Relaxed structures: Ba2SrAg6

The amount of Pb in Ba2SrAg6 was varied, by putting it in place of one Ag atom in cells of 27, 18 and 9 atoms. In each cell the atoms and the lattice relaxed.

Ba2SrAg6 (P6/mmm), relaxed in PBEsol:
{"group": "P6/mmm", "cell": {"a": 8.279, "c": 4.143}, "sites": [["Ag", "6k", 0, 0.3312, 0.5], ["Ba", "2c", "1/3", "2/3", 0], ["Sr", "1a", 0, 0, 0]]}

Ba2SrAg6 (P6/mmm), relaxed in HSE06:
{"group": "P6/mmm", "cell": {"a": 8.489, "c": 4.283}, "sites": [["Ag", "6k", 0, 0.3309, 0.5], ["Ba", "2c", "1/3", "2/3", 0], ["Sr", "1a", 0, 0, 0]]}

Pb substituting for Ag in Ba2SrAg6 (P6/mmm), 5.56% Pb, relaxed in r2SCAN:
27
Lattice="-8.3706 0 -4.3002 4.184 7.2955 -4.2976 4.184 -7.2955 -4.2976" pbc="T T T"
Ag -1.4 -2.422 -10.753
Pb 2.723 0 -10.757
Ag -1.4 2.422 -10.753
Ba 0.018 -4.832 -8.609
Sr -0.024 0 -8.575
Ba 0.018 4.832 -8.609
Ag -2.825 -4.802 -6.491
Ag -1.383 -2.391 -6.454
Ag 2.768 0 -6.501
Ag 5.601 0 -6.455
Ag -1.383 2.391 -6.454
Ag -2.825 4.802 -6.491
Ag 2.808 -4.871 -6.439
Ag 1.393 -2.406 -6.433
Ag -5.605 0 -6.369
Ag -2.771 0 -6.426
Ag 1.393 2.406 -6.433
Ag 2.808 4.871 -6.439
Ba 0.012 -4.841 -4.289
Ba 4.165 -2.381 -4.294
Sr 0.025 0 -4.283
Ba 4.165 2.381 -4.294
Ba 0.012 4.841 -4.289
Ag -2.701 0 -2.162
Ag 1.391 -2.413 -2.131
Ag 1.391 2.413 -2.131
Sr -0.036 0 -0.03

Pb substituting for Ag in Ba2SrAg6 (P6/mmm), 5.56% Pb, relaxed in PBEsol:
27
Lattice="-8.3007 0 -4.1605 4.1489 7.2166 -4.1577 4.1489 -7.2166 -4.1577" pbc="T T T"
Ag -1.394 -2.397 -10.4
Pb 2.718 0 -10.399
Ag -1.394 2.397 -10.4
Ba 0.049 -4.741 -8.328
Sr -0.074 0 -8.31
Sr 8.22 0 -8.332
Ba 0.049 4.741 -8.328
Ag 2.748 0 -6.415
Ag -2.801 -4.757 -6.33
Ag -1.37 -2.364 -6.259
Ag 1.386 -2.369 -6.252
Ag 5.537 0 -6.283
Ag -1.37 2.364 -6.259
Ag 1.386 2.369 -6.252
Ag -2.801 4.757 -6.33
Ag 2.787 -4.811 -6.22
Ag -2.756 0 -6.154
Ag 2.787 4.811 -6.22
Ag -5.557 0 -6.038
Ba 0.034 -4.741 -4.157
Ba 0.034 4.741 -4.157
Ba 4.105 -2.315 -4.147
Sr 0.057 0 -4.137
Ba 4.105 2.315 -4.147
Ag -2.685 0 -2.111
Ag 1.38 -2.388 -1.986
Ag 1.38 2.388 -1.986

Pb substituting for Ag in Ba2SrAg6 (P6/mmm), 5.56% Pb, relaxed in HSE06:
27
Lattice="-8.4799 0 -4.3252 4.2391 7.3963 -4.3234 4.2391 -7.3963 -4.3234" pbc="T T T"
Pb 2.772 0 -10.855
Ag -1.411 -2.459 -10.82
Ag -1.411 2.459 -10.82
Ba 0.015 -4.9 -8.658
Ba 0.015 4.9 -8.658
Ba 4.236 -2.47 -8.642
Sr 0 0 -8.635
Ba 4.236 2.47 -8.642
Ag -2.849 -4.893 -6.528
Ag 2.841 -4.943 -6.474
Ag -1.409 -2.432 -6.49
Ag 1.409 -2.442 -6.461
Ag -2.803 0 -6.468
Ag 2.802 0 -6.534
Ag 5.676 0 -6.488
Ag -1.409 2.432 -6.49
Ag 1.409 2.442 -6.461
Ag -2.849 4.893 -6.528
Ag 2.841 4.943 -6.474
Ag -5.677 0 -6.386
Ba 4.222 -2.415 -4.316
Sr 0.024 0 -4.306
Ba 4.222 2.415 -4.316
Ag 1.408 -2.449 -2.153
Ag -2.754 0 -2.177
Ag 1.408 2.449 -2.153
Sr -0.029 0 -0.026

Pb substituting for Ag in Ba2SrAg6 (P6/mmm), 8.33% Pb, relaxed in r2SCAN:
18
Lattice="8.3573 0 0 -4.1787 7.2858 0 0 0 8.7342" pbc="T T T"
Pb 2.736 0 2.184
Ag 5.645 0 2.183
Ag 6.969 2.41 2.184
Ag 1.364 2.474 2.184
Ag 5.543 4.811 2.184
Ag 2.79 4.876 2.184
Sr 8.35 0 4.398
Ba 4.181 2.433 4.399
Ba 0.003 4.853 4.399
Ag 2.763 0 6.551
Ag 5.603 0 6.551
Ag -1.38 2.406 6.551
Ag 1.39 2.417 6.551
Ag -2.789 4.868 6.551
Ag 2.798 4.88 6.551
Sr 8.35 0 8.704
Ba 4.181 2.433 8.703
Ba 0.003 4.853 8.703

Pb substituting for Ag in Ba2SrAg6 (P6/mmm), 8.33% Pb, relaxed in PBEsol:
18
Lattice="8.2851 0 0 -4.1426 7.2129 0 0 0 8.4587" pbc="T T T"
Pb 2.72 0 2.114
Ag 5.583 0 2.114
Ag 1.358 2.441 2.115
Ag 6.91 2.387 2.115
Ag 2.767 4.826 2.115
Ag 5.5 4.772 2.115
Sr 8.253 0 4.258
Ba 4.157 2.429 4.261
Ba 0.014 4.783 4.261
Ag 2.743 0 6.345
Ag 5.542 0 6.344
Ag -1.369 2.384 6.344
Ag 1.382 2.388 6.344
Ag -2.76 4.825 6.344
Ag 2.773 4.829 6.344
Sr 8.252 0 8.43
Ba 4.157 2.43 8.427
Ba 0.014 4.783 8.427

Pb substituting for Ag in Ba2SrAg6 (P6/mmm), 8.33% Pb, relaxed in HSE06:
18
Lattice="8.4659 0 0 -4.2329 7.3811 0 0 0 8.7898" pbc="T T T"
Pb 2.783 0 2.197
Ag 5.701 0 2.197
Ag 7.058 2.445 2.197
Ag 1.393 2.484 2.197
Ag 2.825 4.936 2.197
Ag 5.626 4.897 2.197
Sr 0.009 0 4.423
Ba 4.227 2.455 4.423
Ba -0.005 4.926 4.423
Ag 2.798 0 6.592
Ag 5.677 0 6.592
Ag 7.065 2.439 6.592
Ag 1.405 2.452 6.592
Ag 2.832 4.942 6.592
Ag 5.638 4.929 6.592
Sr 0.009 0 8.762
Ba 4.227 2.455 8.762
Ba -0.005 4.926 8.762

Pb substituting for Ag in Ba2SrAg6 (P6/mmm), 16.7% Pb, relaxed in r2SCAN:
9
Lattice="0 0 4.2932 8.4294 0 0 -4.2147 7.4384 0" pbc="T T T"
Sr 8.338 0 0
Ba 4.254 2.532 0
Ba 0.039 4.907 0
Pb 2.747 0 2.147
Ag 5.701 0 2.147
Ag 1.39 2.522 2.147
Ag 7.036 2.456 2.147
Ag 5.605 4.916 2.147
Ag 2.821 4.983 2.147

Pb substituting for Ag in Ba2SrAg6 (P6/mmm), 16.7% Pb, relaxed in PBEsol:
9
Lattice="0 0 4.1686 8.353 0 0 -4.1765 7.3481 0" pbc="T T T"
Sr 8.238 0 0
Ba 4.228 2.525 0
Ba 0.052 4.823 0
Pb 2.735 0 2.084
Ag 5.631 0 2.084
Ag 6.971 2.428 2.084
Ag 1.381 2.479 2.084
Ag 2.795 4.92 2.084
Ag 5.558 4.869 2.084

Pb substituting for Ag in Ba2SrAg6 (P6/mmm), 16.7% Pb, relaxed in HSE06:
9
Lattice="0 0 4.313 8.5322 0 0 -4.2661 7.5279 0" pbc="T T T"
Sr 8.451 0 0
Ba 4.297 2.556 0
Ba 0.031 4.971 0
Pb 2.791 0 2.156
Ag 5.753 0 2.156
Ag 1.416 2.531 2.156
Ag 7.12 2.488 2.156
Ag 2.854 5.04 2.156
Ag 5.682 4.997 2.156
